Relaxed structures: BaLaPd2P2

Hydrostatic pressure was applied to BaLaPd2P2. The atoms and the lattice relaxed at each pressure.

BaLaPd2P2 (P-3m1), relaxed in optB86b-vdW (VASP):
{"group": "P-3m1", "cell": {"a": 4.239, "c": 8.644}, "sites": [["Ba", "1a", 0, 0, 0], ["La", "1b", 0, 0, 0.5], ["P", "2d", "1/3", "2/3", 0.7264], ["Pd", "2d", "1/3", "2/3", 0.2643]]}

BaLaPd2P2 (P-3m1), relaxed in MS0 (VASP):
{"group": "P-3m1", "cell": {"a": 4.231, "c": 8.758}, "sites": [["Ba", "1a", 0, 0, 0], ["La", "1b", 0, 0, 0.5], ["P", "2d", "1/3", "2/3", 0.7277], ["Pd", "2d", "1/3", "2/3", 0.2675]]}

BaLaPd2P2 (P-3m1), relaxed in r2SCAN+SOC (our DFT code):
{"group": "P-3m1", "cell": {"a": 4.246, "c": 8.749}, "sites": [["Ba", "1a", 0, 0, 0], ["La", "1b", 0, 0, 0.5], ["P", "2d", "1/3", "2/3", 0.727], ["Pd", "2d", "1/3", "2/3", 0.2654]]}

BaLaPd2P2 (P-3m1), relaxed in HSEsol+SOC (our DFT code):
{"group": "P-3m1", "cell": {"a": 4.2, "c": 8.623}, "sites": [["Ba", "1a", 0, 0, 0], ["La", "1b", 0, 0, 0.5], ["P", "2d", "1/3", "2/3", 0.7269], ["Pd", "2d", "1/3", "2/3", 0.2648]]}

BaLaPd2P2 (P-3m1), at 1.5 GPa, relaxed in r2SCAN (our DFT code):
{"group": "P-3m1", "cell": {"a": 4.227, "c": 8.68}, "sites": [["Ba", "1a", 0, 0, 0], ["La", "1b", 0, 0, 0.5], ["P", "2d", "1/3", "2/3", 0.7273], ["Pd", "2d", "1/3", "2/3", 0.2645]]}

BaLaPd2P2 (P-3m1), at 1.5 GPa, relaxed in PBEsol (our DFT code):
{"group": "P-3m1", "cell": {"a": 4.177, "c": 8.577}, "sites": [["Ba", "1a", 0, 0, 0], ["La", "1b", 0, 0, 0.5], ["P", "2d", "1/3", "2/3", 0.7263], ["Pd", "2d", "1/3", "2/3", 0.2633]]}

BaLaPd2P2 (P-3m1), at 1.5 GPa, relaxed in optB86b-vdW (VASP):
{"group": "P-3m1", "cell": {"a": 4.221, "c": 8.574}, "sites": [["Ba", "1a", 0, 0, 0], ["La", "1b", 0, 0, 0.5], ["P", "2d", "1/3", "2/3", 0.7267], ["Pd", "2d", "1/3", "2/3", 0.2634]]}

BaLaPd2P2 (P-3m1), at 1.5 GPa, relaxed in MS0 (VASP):
{"group": "P-3m1", "cell": {"a": 4.212, "c": 8.688}, "sites": [["Ba", "1a", 0, 0, 0], ["La", "1b", 0, 0, 0.5], ["P", "2d", "1/3", "2/3", 0.7278], ["Pd", "2d", "1/3", "2/3", 0.2666]]}

BaLaPd2P2 (P-3m1), at 1.5 GPa, relaxed in r2SCAN+SOC (our DFT code):
{"group": "P-3m1", "cell": {"a": 4.227, "c": 8.681}, "sites": [["Ba", "1a", 0, 0, 0], ["La", "1b", 0, 0, 0.5], ["P", "2d", "1/3", "2/3", 0.7273], ["Pd", "2d", "1/3", "2/3", 0.2645]]}

BaLaPd2P2 (P-3m1), at 1.5 GPa, relaxed in HSEsol+SOC (our DFT code):
{"group": "P-3m1", "cell": {"a": 4.183, "c": 8.559}, "sites": [["Ba", "1a", 0, 0, 0], ["La", "1b", 0, 0, 0.5], ["P", "2d", "1/3", "2/3", 0.7272], ["Pd", "2d", "1/3", "2/3", 0.264]]}

BaLaPd2P2 (P-3m1), at 1.5 GPa, relaxed in HSE06 (our DFT code):
{"group": "P-3m1", "cell": {"a": 4.222, "c": 8.631}, "sites": [["Ba", "1a", 0, 0, 0], ["La", "1b", 0, 0, 0.5], ["P", "2d", "1/3", "2/3", 0.727], ["Pd", "2d", "1/3", "2/3", 0.2647]]}

BaLaPd2P2 (P-3m1), at 3 GPa, relaxed in r2SCAN (our DFT code):
{"group": "P-3m1", "cell": {"a": 4.21, "c": 8.617}, "sites": [["Ba", "1a", 0, 0, 0], ["La", "1b", 0, 0, 0.5], ["P", "2d", "1/3", "2/3", 0.7275], ["Pd", "2d", "1/3", "2/3", 0.2637]]}

BaLaPd2P2 (P-3m1), at 3 GPa, relaxed in PBEsol (our DFT code):
{"group": "P-3m1", "cell": {"a": 4.161, "c": 8.512}, "sites": [["Ba", "1a", 0, 0, 0], ["La", "1b", 0, 0, 0.5], ["P", "2d", "1/3", "2/3", 0.7265], ["Pd", "2d", "1/3", "2/3", 0.2625]]}

BaLaPd2P2 (P-3m1), at 3 GPa, relaxed in optB86b-vdW (VASP):
{"group": "P-3m1", "cell": {"a": 4.204, "c": 8.508}, "sites": [["Ba", "1a", 0, 0, 0], ["La", "1b", 0, 0, 0.5], ["P", "2d", "1/3", "2/3", 0.7269], ["Pd", "2d", "1/3", "2/3", 0.2626]]}

BaLaPd2P2 (P-3m1), at 3 GPa, relaxed in MS0 (VASP):
{"group": "P-3m1", "cell": {"a": 4.195, "c": 8.622}, "sites": [["Ba", "1a", 0, 0, 0], ["La", "1b", 0, 0, 0.5], ["P", "2d", "1/3", "2/3", 0.728], ["Pd", "2d", "1/3", "2/3", 0.2658]]}

BaLaPd2P2 (P-3m1), at 3 GPa, relaxed in r2SCAN+SOC (our DFT code):
{"group": "P-3m1", "cell": {"a": 4.209, "c": 8.617}, "sites": [["Ba", "1a", 0, 0, 0], ["La", "1b", 0, 0, 0.5], ["P", "2d", "1/3", "2/3", 0.7275], ["Pd", "2d", "1/3", "2/3", 0.2637]]}

BaLaPd2P2 (P-3m1), at 3 GPa, relaxed in HSEsol+SOC (our DFT code):
{"group": "P-3m1", "cell": {"a": 4.167, "c": 8.499}, "sites": [["Ba", "1a", 0, 0, 0], ["La", "1b", 0, 0, 0.5], ["P", "2d", "1/3", "2/3", 0.7274], ["Pd", "2d", "1/3", "2/3", 0.2632]]}

BaLaPd2P2 (P-3m1), at 3 GPa, relaxed in HSE06 (our DFT code):
{"group": "P-3m1", "cell": {"a": 4.205, "c": 8.567}, "sites": [["Ba", "1a", 0, 0, 0], ["La", "1b", 0, 0, 0.5], ["P", "2d", "1/3", "2/3", 0.7273], ["Pd", "2d", "1/3", "2/3", 0.2639]]}

BaLaPd2P2 (P-3m1), at 6 GPa, relaxed in r2SCAN (our DFT code):
{"group": "P-3m1", "cell": {"a": 4.178, "c": 8.5}, "sites": [["Ba", "1a", 0, 0, 0], ["La", "1b", 0, 0, 0.5], ["P", "2d", "1/3", "2/3", 0.7279], ["Pd", "2d", "1/3", "2/3", 0.2622]]}

BaLaPd2P2 (P-3m1), at 6 GPa, relaxed in PBEsol (our DFT code):
{"group": "P-3m1", "cell": {"a": 4.133, "c": 8.391}, "sites": [["Ba", "1a", 0, 0, 0], ["La", "1b", 0, 0, 0.5], ["P", "2d", "1/3", "2/3", 0.7268], ["Pd", "2d", "1/3", "2/3", 0.2609]]}

BaLaPd2P2 (P-3m1), at 6 GPa, relaxed in optB86b-vdW (VASP):
{"group": "P-3m1", "cell": {"a": 4.174, "c": 8.388}, "sites": [["Ba", "1a", 0, 0, 0], ["La", "1b", 0, 0, 0.5], ["P", "2d", "1/3", "2/3", 0.7273], ["Pd", "2d", "1/3", "2/3", 0.2611]]}

BaLaPd2P2 (P-3m1), at 6 GPa, relaxed in MS0 (VASP):
{"group": "P-3m1", "cell": {"a": 4.163, "c": 8.501}, "sites": [["Ba", "1a", 0, 0, 0], ["La", "1b", 0, 0, 0.5], ["P", "2d", "1/3", "2/3", 0.7283], ["Pd", "2d", "1/3", "2/3", 0.2642]]}

BaLaPd2P2 (P-3m1), at 6 GPa, relaxed in r2SCAN+SOC (our DFT code):
{"group": "P-3m1", "cell": {"a": 4.178, "c": 8.5}, "sites": [["Ba", "1a", 0, 0, 0], ["La", "1b", 0, 0, 0.5], ["P", "2d", "1/3", "2/3", 0.7279], ["Pd", "2d", "1/3", "2/3", 0.2622]]}

BaLaPd2P2 (P-3m1), at 6 GPa, relaxed in HSEsol+SOC (our DFT code):
{"group": "P-3m1", "cell": {"a": 4.138, "c": 8.387}, "sites": [["Ba", "1a", 0, 0, 0], ["La", "1b", 0, 0, 0.5], ["P", "2d", "1/3", "2/3", 0.7278], ["Pd", "2d", "1/3", "2/3", 0.2617]]}

BaLaPd2P2 (P-3m1), at 6 GPa, relaxed in HSE06 (our DFT code):
{"group": "P-3m1", "cell": {"a": 4.173, "c": 8.45}, "sites": [["Ba", "1a", 0, 0, 0], ["La", "1b", 0, 0, 0.5], ["P", "2d", "1/3", "2/3", 0.7277], ["Pd", "2d", "1/3", "2/3", 0.2624]]}
